Relaxed structures: Pd4Si

Superlattices of Pd4Si and Ni4Si were built with (001) interfaces. Each has n planes of Pd and then n of Ni, and n was varied. Each stands free: its atoms and lattice relaxed, so the two kinds of layer share one in-plane lattice. The two pure crystals are given unstrained, in the same structure.

Pd4Si (Cmmm), relaxed in PBEsol (VASP):
{"group": "Cmmm", "cell": {"a": 3.954, "b": 9.747, "c": 3.858}, "sites": [["Pd", "4i", 0, 0.3558, 0], ["Pd", "4j", 0, 0.1461, 0.5], ["Si", "2a", 0, 0, 0]]}

Pd4Si (Cmmm), relaxed in SOGGA (VASP):
{"group": "Cmmm", "cell": {"a": 3.941, "b": 9.699, "c": 3.847}, "sites": [["Pd", "4i", 0, 0.3555, 0], ["Pd", "4j", 0, 0.1463, 0.5], ["Si", "2a", 0, 0, 0]]}

Ni2Pd2Si (Cmmm), 1 + 1 superlattice, relaxed in PBEsol (VASP):
{"group": "Cmmm", "cell": {"a": 3.498, "b": 9.639, "c": 3.891}, "sites": [["Ni", "4i", 0, 0.3458, 0], ["Pd", "4j", 0, 0.1442, 0.5], ["Si", "2a", 0, 0, 0]]}

Ni2Pd2Si (Cmmm), 1 + 1 superlattice, relaxed in SOGGA (VASP):
{"group": "Cmmm", "cell": {"a": 3.469, "b": 9.622, "c": 3.889}, "sites": [["Ni", "4i", 0, 0.3448, 0], ["Pd", "4j", 0, 0.1439, 0.5], ["Si", "2a", 0, 0, 0]]}

Ni2Pd2Si (Cmm2), 2 + 2 superlattice, relaxed in PBEsol (VASP):
{"group": "Cmm2", "cell": {"a": 3.81, "b": 9.598, "c": 7.212}, "sites": [["Ni", "4e", 0, 0.1605, 0.7621], ["Ni", "4e", 0, 0.355, 0.9826], ["Pd", "4e", 0, 0.147, 0.2387], ["Pd", "4e", 0, 0.3545, 0.5174], ["Si", "2a", 0, 0, 0.5166], ["Si", "2a", 0, 0, 0.9817]]}

Ni2Pd2Si (Cmmm), 3 + 3 superlattice, relaxed in r2SCAN (VASP):
{"group": "Cmmm", "cell": {"a": 3.776, "b": 9.744, "c": 10.899}, "sites": [["Ni", "4j", 0, 0.1698, 0.5], ["Ni", "8n", 0, 0.3588, 0.3548], ["Pd", "4i", 0, 0.3544, 0], ["Pd", "8n", 0, 0.1452, 0.1866], ["Si", "2a", 0, 0, 0], ["Si", "4k", 0, 0, 0.3606]]}

Ni2Pd2Si (Cmmm), 3 + 3 superlattice, relaxed in PBEsol (VASP):
{"group": "Cmmm", "cell": {"a": 3.76, "b": 9.676, "c": 10.848}, "sites": [["Ni", "4j", 0, 0.17, 0.5], ["Ni", "8n", 0, 0.3573, 0.3533], ["Pd", "4i", 0, 0.3536, 0], ["Pd", "8n", 0, 0.1459, 0.1854], ["Si", "2a", 0, 0, 0], ["Si", "4k", 0, 0, 0.3597]]}

Ni4Si (Cmmm), relaxed in r2SCAN (VASP):
{"group": "Cmmm", "cell": {"a": 3.628, "b": 8.888, "c": 3.552}, "sites": [["Ni", "4i", 0, 0.3483, 0], ["Ni", "4j", 0, 0.1545, 0.5], ["Si", "2a", 0, 0, 0]]}

Ni4Si (Cmmm), relaxed in PBEsol (VASP):
{"group": "Cmmm", "cell": {"a": 3.613, "b": 8.907, "c": 3.536}, "sites": [["Ni", "4i", 0, 0.3479, 0], ["Ni", "4j", 0, 0.1551, 0.5], ["Si", "2a", 0, 0, 0]]}

Ni4Si (Cmmm), relaxed in SOGGA (VASP):
{"group": "Cmmm", "cell": {"a": 3.604, "b": 8.867, "c": 3.531}, "sites": [["Ni", "4i", 0, 0.3477, 0], ["Ni", "4j", 0, 0.155, 0.5], ["Si", "2a", 0, 0, 0]]}
